Crystal record: TaZrTi2O8 (Cmm2)

This crystal was derived from HfZrTi2O8 (Cmm2; itself made from TiO2 by substitution) by replacing Hf by Ta.

How was it computed?
The geometry is from PBEsol (VASP, 520 eV cutoff) under symmetry constraints. Values from the machine-learned potential SevenNet-0 follow a separate relaxation.

Computing times, on virtual CPUs of a shared server
Method | k-points | One run
PBEsol (VASP) | 7×7×5 | 5.1 min on 2 CPUs
r2SCAN (VASP) | 7×7×5 | 4.2 min on 8 CPUs
SevenNet-0 | n/a | under 1 s on 1 CPU
One run is the wall time to compute the 12-atom cell from scratch, at fixed geometry with those k-points, plus any analysis of its bands, orbitals and charges, which differs between methods.

The density of states is a broadened average over interpolated bands, and can be 20% or more from the value at the Fermi level itself. The orbitals' densities at the program's own Fermi level add up to more than the PBEsol density of states. Two such values in three are over 10% too low, and some by half. PBEsol often misses the gap of magnetic compounds like this one. The spins were started parallel, and another order may lie lower.

Where are the atoms?
data_TaZrTi2O8
_symmetry_space_group_name_H-M 'Cmm2'
_symmetry_Int_Tables_number 35
_cell_length_a 6.628
_cell_length_b 6.715
_cell_length_c 6.122
_cell_angle_alpha 90
_cell_angle_beta 90
_cell_angle_gamma 90
loop_
_atom_site_label
_atom_site_fract_x
_atom_site_fract_y
_atom_site_fract_z
O1 0.2997 0 0.2647
O2 0 0.1889 0.9979
O3 0.3008 0 0.739
O4 0 0.1977 0.5035
Ti1 0 0 0.2522
Ti2 0 0.5 0.4933
Zr1 0 0.5 0.0042
Ta1 0 0 0.74

What is known of its stability?
At 0 K, SevenNet-0 finds no imaginary vibration in a supercell of 48 atoms.

What does the calculation predict?
Property | PBEsol | SevenNet-0
Formation energy (eV/atom) | −3.138 | −3.058
Spin moment per atom (μB) | 0.08 | n/a
Volume per atom (Å³) | 11.35 | 11.76
Bulk modulus (GPa) | n/a | 196
Density of states within 0.4 eV of E_F (states/eV per atom) | 0.34 | n/a

It has no band gap in PBEsol, and the states at the Fermi level are mainly Ti d.